Relaxed structures: HfMoS4

Biaxial strain was applied to a sheet of HfMoS4 in its plane. Positive strain is tensile. Only the atoms relaxed in the strained cells.

A sheet of HfMoS4, +0.75% biaxial strain in its plane, relaxed in PBEsol (GPAW):
6
Lattice="3.3108 0 0 0 5.8552 0 0 0 16.1725" pbc="T T F"
S 0 3.986 6.51
S 1.655 0.878 6.555
Mo 0 0.008 8.083
Hf 1.655 2.951 8.083
S 1.655 0.878 9.61
S 0 3.986 9.655

A sheet of HfMoS4, +1.5% biaxial strain in its plane, relaxed in PBEsol (GPAW):
6
Lattice="3.3354 0 0 0 5.8988 0 0 0 16.1725" pbc="T T F"
S 0 4.018 6.519
S 1.668 0.882 6.562
Mo 0 0.009 8.083
Hf 1.668 2.972 8.083
S 1.668 0.882 9.604
S 0 4.018 9.646

A sheet of HfMoS4, +2.25% biaxial strain in its plane, relaxed in PBEsol (GPAW):
6
Lattice="3.3601 0 0 0 5.9424 0 0 0 16.1725" pbc="T T F"
S 0 4.051 6.528
S 1.68 0.887 6.568
Mo 0 0.009 8.083
Hf 1.68 2.992 8.083
S 1.68 0.887 9.597
S 0 4.051 9.637
